BaSrSi8O18 (P312)

This crystal was modelled from BaSi4O9 (P-6c2) by replacing 50% of the Ba by Sr in an ordered pattern.

The geometry is from r2SCAN (our DFT code, 500 eV cutoff) under symmetry constraints. Single-point runs followed with the hybrid HSE06 (VASP). Values from PBEsol (our DFT code) follow a separate relaxation.

Computing times, on virtual CPUs of a shared Intel Xeon server
Method | k-points | One run
r2SCAN (our DFT code) | 4×4×2 | 2.4 min on 1 CPU
PBEsol (our DFT code) | 4×4×2 | 1.7 min on 1 CPU
r2SCAN+D3(BJ)-ATM (our DFT code) | 4×4×2 | 1.8 min on 1 CPU
HSE06 (VASP) | 2×2×1 | not given
RS-DDH (VASP) | 2×2×1 | not given
One run is the wall time to compute the 28-atom cell from scratch, at fixed geometry with those k-points, plus any analysis of its bands, orbitals and charges, which differs between methods. One run of RS-DDH (VASP) leaves out the run for its permittivity.

data_BaSrSi8O18
_symmetry_space_group_name_H-M 'P312'
_symmetry_Int_Tables_number 149
_cell_length_a 6.457
_cell_length_b 6.457
_cell_length_c 9.39
_cell_angle_alpha 90
_cell_angle_beta 90
_cell_angle_gamma 120
loop_
_atom_site_label
_atom_site_fract_x
_atom_site_fract_y
_atom_site_fract_z
O1 0.4007 0.2584 0.2485
O2 0.1104 0.4329 0.106
O3 0.1097 0.4381 0.3927
Si1 0.3333 0.6667 0
Si2 0.3333 0.6667 0.5
Si3 0.4514 0.0323 0.2489
Sr1 0 0 0
Ba1 0 0 0.5

Property | r2SCAN | HSE06 | PBEsol
Band gap (eV) | 5.08 | 6.25 | 4.47
Formation energy (eV/atom) | −3.089 | n/a | −2.930
Volume per atom (Å³) | 12.11 | n/a | 12.12
Mean static permittivity | 8.5 | n/a | 9.4
Bulk modulus (GPa) | n/a | n/a | 139
Harmonic-mean electron mass (m_e) | 0.557 | n/a | 0.510

In r2SCAN the gap is indirect; the valence edge is mainly O p. The hybrid RS-DDH in the program VASP disagrees on the band gap, giving 8.06 eV. SOGGA11 in the program VASP disagrees on the harmonic-mean electron mass, giving 0.707 m_e.

At 0 K, r2SCAN finds no imaginary vibration at the zone centre.